Relaxed structures: BaCl2

The amount of La in BaCl2 was varied, by putting it in place of one Ba atom in cells of 24 and 12 atoms. In each cell the atoms and the lattice relaxed.

La substituting for Ba in BaCl2 (Pnma), 12.5% La, spin-polarized, relaxed in PBEsol (GPAW):
24
Lattice="-7.7042 4.5877 -0.0682 7.7042 4.5877 0.0682 -0.0806 -4.5877 -9.4504" pbc="T T T"
Cl 2.671 -0.924 -8.866
Cl 2.671 3.218 -8.866
Ba -1.973 -1.14 -8.318
Ba -1.973 3.433 -8.318
Cl 0.222 -3.441 -7.834
Cl 0.108 1.147 -7.604
Cl -3.781 1.147 -6.552
Cl 4.012 1.147 -6.249
Ba 1.81 -1.052 -5.896
Ba 1.81 3.346 -5.896
Cl -1.214 -1.242 -5.376
Cl -1.214 3.536 -5.376
Cl 1.186 5.735 -4.079
Cl 0.873 1.147 -3.967
Ba -2.266 1.147 -3.842
Ba -1.89 5.735 -3.427
Cl -4.208 3.515 -3.07
Cl 3.496 3.367 -3.001
Cl -0.022 3.789 -1.474
Cl -0.022 7.68 -1.474
La 2.276 5.735 -1.417
Ba 1.853 1.147 -1.114
Cl -2.536 1.147 -0.809
Cl -2.856 5.735 -0.581

La substituting for Ba in BaCl2 (Pnma), 12.5% La, spin-polarized, relaxed in PBE (SIESTA):
24
Lattice="-7.8445 4.7578 -0.0852 7.8445 4.7578 0.0852 -0.1017 -4.7578 -9.5899" pbc="T T T"
Cl -5.133 -1.379 -9.053
Cl 2.711 -1 -8.968
Ba -2.001 -1.16 -8.487
Ba -2.001 3.539 -8.487
Cl 0.166 -3.568 -7.961
Cl 0.106 1.189 -7.745
Cl -3.875 1.189 -6.643
Cl 4.044 1.189 -6.292
Ba 1.84 -1.084 -5.929
Ba 1.84 3.463 -5.929
Cl -1.266 -1.255 -5.467
Cl -1.266 3.634 -5.467
Cl 1.204 5.947 -4.143
Cl 0.869 1.189 -4.01
Ba -2.341 1.189 -3.891
Ba -1.93 5.947 -3.551
Cl 3.569 3.468 -3.058
Cl -4.275 3.668 -3.143
Cl -0.026 3.9 -1.52
Cl -0.026 7.995 -1.52
La 2.29 5.947 -1.37
Ba 1.891 1.189 -1.102
Cl -2.573 1.189 -0.797
Cl -2.883 5.947 -0.632

La substituting for Ba in BaCl2 (Pnma), 25% La, relaxed in PBEsol (GPAW):
12
Lattice="0 -4.4123 0 -7.8935 0 0.098 0.1198 0 -9.3774" pbc="T T T"
Cl -5.065 -1.103 -8.69
Ba -1.966 -1.103 -8.199
Cl -7.561 -3.309 -7.848
Cl -3.542 -3.309 -6.323
Ba -5.748 -1.103 -5.705
Cl -0.9 -1.103 -5.374
Cl -6.592 -3.309 -3.761
Ba -1.818 -3.309 -3.442
Cl -3.989 -1.103 -3.18
Cl -0.26 -1.103 -1.524
La -6.115 -3.309 -0.953
Cl -3.086 -3.309 -0.677

La substituting for Ba in BaCl2 (Pnma), 25% La, relaxed in PBE (SIESTA):
12
Lattice="0 -4.5735 0 -8.0411 0 0.158 0.1906 0 -9.5959" pbc="T T T"
Cl -5.132 -1.143 -8.789
Ba -1.981 -1.143 -8.413
Cl -7.723 -3.43 -7.965
Cl -3.581 -3.43 -6.444
Ba -5.792 -1.143 -5.738
Cl -0.855 -1.143 -5.517
Cl -6.626 -3.43 -3.779
Ba -1.797 -3.43 -3.559
Cl -3.9 -1.143 -3.314
Cl -0.284 -1.143 -1.561
La -6.274 -3.43 -0.85
Cl -3.159 -3.43 -0.698
